Relaxed structures: YSF

In YSF, every Y atom was replaced by Sc, Lu or Bi. Each began in the structure of YSF, and the atoms and the lattice relaxed within its symmetry.

YSF (P4/nmm), relaxed in HSE06 (our DFT code):
{"group": "P4/nmm", "origin": 2, "cell": {"a": 3.769, "c": 6.818}, "sites": [["F", "2a", 0.25, 0.75, 0], ["S", "2c", 0.25, 0.25, 0.3557], ["Y", "2c", 0.25, 0.25, 0.7722]]}

YSF (P4/nmm), relaxed in LDA (GPAW):
{"group": "P4/nmm", "origin": 2, "cell": {"a": 3.693, "c": 6.686}, "sites": [["F", "2a", 0.25, 0.75, 0], ["S", "2c", 0.25, 0.25, 0.3571], ["Y", "2c", 0.25, 0.25, 0.7747]]}

YSF (P4/nmm), relaxed in MS-B86bl (VASP):
{"group": "P4/nmm", "origin": 2, "cell": {"a": 3.8, "c": 6.881}, "sites": [["F", "2a", 0.25, 0.75, 0], ["S", "2c", 0.25, 0.25, 0.3559], ["Y", "2c", 0.25, 0.25, 0.7709]]}

YSF (P4/nmm), relaxed in B3PW91 (VASP):
{"group": "P4/nmm", "origin": 2, "cell": {"a": 3.772, "c": 6.833}, "sites": [["F", "2a", 0.25, 0.75, 0], ["S", "2c", 0.25, 0.25, 0.3556], ["Y", "2c", 0.25, 0.25, 0.7721]]}

YSF (P4/nmm), relaxed in AM05 (SIESTA):
{"group": "P4/nmm", "origin": 2, "cell": {"a": 3.743, "c": 6.777}, "sites": [["F", "2a", 0.25, 0.75, 0], ["S", "2c", 0.25, 0.25, 0.3577], ["Y", "2c", 0.25, 0.25, 0.7723]]}

ScSF (P4/nmm), relaxed in HSE06 (our DFT code):
{"group": "P4/nmm", "origin": 2, "cell": {"a": 3.535, "c": 6.566}, "sites": [["F", "2a", 0.25, 0.75, 0], ["S", "2c", 0.25, 0.25, 0.3624], ["Sc", "2c", 0.25, 0.25, 0.7745]]}

ScSF (P4/nmm), relaxed in PBEsol (our DFT code):
{"group": "P4/nmm", "origin": 2, "cell": {"a": 3.506, "c": 6.524}, "sites": [["F", "2a", 0.25, 0.75, 0], ["S", "2c", 0.25, 0.25, 0.3648], ["Sc", "2c", 0.25, 0.25, 0.7758]]}

ScSF (P4/nmm), relaxed in MS-B86bl (VASP):
{"group": "P4/nmm", "origin": 2, "cell": {"a": 3.577, "c": 6.627}, "sites": [["F", "2a", 0.25, 0.75, 0], ["S", "2c", 0.25, 0.25, 0.3626], ["Sc", "2c", 0.25, 0.25, 0.7738]]}

ScSF (P4/nmm), relaxed in B3PW91 (VASP):
{"group": "P4/nmm", "origin": 2, "cell": {"a": 3.544, "c": 6.585}, "sites": [["F", "2a", 0.25, 0.75, 0], ["S", "2c", 0.25, 0.25, 0.3622], ["Sc", "2c", 0.25, 0.25, 0.7743]]}

LuSF (P4/nmm), relaxed in HSE06 (our DFT code):
{"group": "P4/nmm", "origin": 2, "cell": {"a": 3.699, "c": 6.777}, "sites": [["F", "2a", 0.25, 0.75, 0], ["Lu", "2c", 0.25, 0.25, 0.7712], ["S", "2c", 0.25, 0.25, 0.3568]]}

LuSF (P4/nmm), relaxed in PBEsol (our DFT code):
{"group": "P4/nmm", "origin": 2, "cell": {"a": 3.654, "c": 6.722}, "sites": [["F", "2a", 0.25, 0.75, 0], ["Lu", "2c", 0.25, 0.25, 0.7713], ["S", "2c", 0.25, 0.25, 0.3586]]}

LuSF (P4/nmm), relaxed in MS-B86bl (VASP):
{"group": "P4/nmm", "origin": 2, "cell": {"a": 3.7, "c": 6.813}, "sites": [["F", "2a", 0.25, 0.75, 0], ["Lu", "2c", 0.25, 0.25, 0.7703], ["S", "2c", 0.25, 0.25, 0.3576]]}

LuSF (P4/nmm), relaxed in B3PW91 (VASP):
{"group": "P4/nmm", "origin": 2, "cell": {"a": 3.707, "c": 6.796}, "sites": [["F", "2a", 0.25, 0.75, 0], ["Lu", "2c", 0.25, 0.25, 0.7709], ["S", "2c", 0.25, 0.25, 0.3566]]}

BiSF (P4/nmm), unstable to distortion according to a learned potential, relaxed in HSE06 (our DFT code):
{"group": "P4/nmm", "origin": 2, "cell": {"a": 3.916, "c": 6.969}, "sites": [["Bi", "2c", 0.25, 0.25, 0.7612], ["F", "2a", 0.25, 0.75, 0], ["S", "2c", 0.25, 0.25, 0.3614]]}

BiSF (P4/nmm), unstable to distortion according to a learned potential, relaxed in PBEsol (our DFT code):
{"group": "P4/nmm", "origin": 2, "cell": {"a": 3.895, "c": 6.958}, "sites": [["Bi", "2c", 0.25, 0.25, 0.7624], ["F", "2a", 0.25, 0.75, 0], ["S", "2c", 0.25, 0.25, 0.3617]]}

BiSF (P4/nmm), unstable to distortion according to a learned potential, relaxed in r2SCAN (our DFT code):
{"group": "P4/nmm", "origin": 2, "cell": {"a": 3.929, "c": 6.973}, "sites": [["Bi", "2c", 0.25, 0.25, 0.7623], ["F", "2a", 0.25, 0.75, 0], ["S", "2c", 0.25, 0.25, 0.3595]]}

BiSF (P4/nmm), unstable to distortion according to a learned potential, relaxed in LDA (GPAW):
{"group": "P4/nmm", "origin": 2, "cell": {"a": 3.859, "c": 6.882}, "sites": [["Bi", "2c", 0.25, 0.25, 0.7636], ["F", "2a", 0.25, 0.75, 0], ["S", "2c", 0.25, 0.25, 0.3609]]}

BiSF (P4/nmm), unstable to distortion according to a learned potential, relaxed in MS-B86bl (VASP):
{"group": "P4/nmm", "origin": 2, "cell": {"a": 3.942, "c": 7.038}, "sites": [["Bi", "2c", 0.25, 0.25, 0.7608], ["F", "2a", 0.25, 0.75, 0], ["S", "2c", 0.25, 0.25, 0.3617]]}

BiSF (P4/nmm), unstable to distortion according to a learned potential, relaxed in B3PW91 (VASP):
{"group": "P4/nmm", "origin": 2, "cell": {"a": 3.925, "c": 6.99}, "sites": [["Bi", "2c", 0.25, 0.25, 0.7614], ["F", "2a", 0.25, 0.75, 0], ["S", "2c", 0.25, 0.25, 0.3613]]}

BiSF (P4/nmm), unstable to distortion according to a learned potential, relaxed in AM05 (SIESTA):
{"group": "P4/nmm", "origin": 2, "cell": {"a": 3.915, "c": 7.001}, "sites": [["Bi", "2c", 0.25, 0.25, 0.7651], ["F", "2a", 0.25, 0.75, 0], ["S", "2c", 0.25, 0.25, 0.3626]]}

BiSF (P4/nmm), held on the lattice of YSF, relaxed in HSE06 (our DFT code):
{"group": "P4/nmm", "origin": 2, "cell": {"a": 3.769, "c": 6.818}, "sites": [["Bi", "2c", 0.25, 0.25, 0.7619], ["F", "2a", 0.25, 0.75, 0], ["S", "2c", 0.25, 0.25, 0.3614]]}

BiSF (P4/nmm), held on the lattice of YSF, relaxed in PBEsol (our DFT code):
{"group": "P4/nmm", "origin": 2, "cell": {"a": 3.736, "c": 6.772}, "sites": [["Bi", "2c", 0.25, 0.25, 0.7625], ["F", "2a", 0.25, 0.75, 0], ["S", "2c", 0.25, 0.25, 0.3618]]}

BiSF (P4/nmm), held on the lattice of YSF, relaxed in r2SCAN (our DFT code):
{"group": "P4/nmm", "origin": 2, "cell": {"a": 3.777, "c": 6.821}, "sites": [["Bi", "2c", 0.25, 0.25, 0.7626], ["F", "2a", 0.25, 0.75, 0], ["S", "2c", 0.25, 0.25, 0.3597]]}

BiSF (P4/nmm), held on the lattice of YSF, relaxed in MS-B86bl (VASP):
{"group": "P4/nmm", "origin": 2, "cell": {"a": 3.8, "c": 6.881}, "sites": [["Bi", "2c", 0.25, 0.25, 0.7614], ["F", "2a", 0.25, 0.75, 0], ["S", "2c", 0.25, 0.25, 0.3616]]}

BiSF (P4/nmm), held on the lattice of YSF, relaxed in B3PW91 (VASP):
{"group": "P4/nmm", "origin": 2, "cell": {"a": 3.772, "c": 6.832}, "sites": [["Bi", "2c", 0.25, 0.25, 0.762], ["F", "2a", 0.25, 0.75, 0], ["S", "2c", 0.25, 0.25, 0.3614]]}
